Relaxed structures: HfZrSi2O8

In HfZrSi2O8, one Si atom in 6 (site 1 of 2) was replaced by Ga or Sb. All runs used one cell of 36 atoms, in which the atoms and the lattice relaxed.

Ga substituting for Si (site 1 of 2) in HfZrSi2O8 (I-4m2), 1 in 6, spin-polarized, relaxed in PBEsol (VASP):
{"group": "I-4m2", "cell": {"a": 6.604, "c": 18.189}, "sites": [["Ga", "2c", 0, 0.5, 0.25], ["Hf", "2b", 0, 0, 0.5], ["Hf", "4e", 0, 0, 0.1626], ["O", "8i", 0, 0.1822, 0.3939], ["O", "8i", 0, 0.1843, 0.7278], ["O", "8i", 0, 0.1848, 0.0585], ["O", "8i", 0, 0.3054, 0.1811], ["O", "8i", 0, 0.3131, 0.5235], ["O", "8i", 0, 0.3154, 0.8572], ["Si", "2a", 0, 0, 0], ["Si", "4e", 0, 0, 0.3325], ["Si", "4f", 0, 0.5, 0.5828], ["Zr", "2d", 0, 0.5, 0.75], ["Zr", "4f", 0, 0.5, 0.0832]]}

Sb substituting for Si (site 1 of 2) in HfZrSi2O8 (I-4m2), 1 in 6, spin-polarized, relaxed in PBEsol (VASP):
{"group": "I-4m2", "cell": {"a": 6.631, "c": 18.459}, "sites": [["Hf", "2b", 0, 0, 0.5], ["Hf", "4e", 0, 0, 0.1587], ["O", "8i", 0, 0.1823, 0.3954], ["O", "8i", 0, 0.1835, 0.7268], ["O", "8i", 0, 0.184, 0.0572], ["O", "8i", 0, 0.3009, 0.1741], ["O", "8i", 0, 0.3146, 0.5242], ["O", "8i", 0, 0.315, 0.8574], ["Sb", "2c", 0, 0.5, 0.25], ["Si", "2a", 0, 0, 0], ["Si", "4e", 0, 0, 0.334], ["Si", "4f", 0, 0.5, 0.584], ["Zr", "2d", 0, 0.5, 0.75], ["Zr", "4f", 0, 0.5, 0.0774]]}
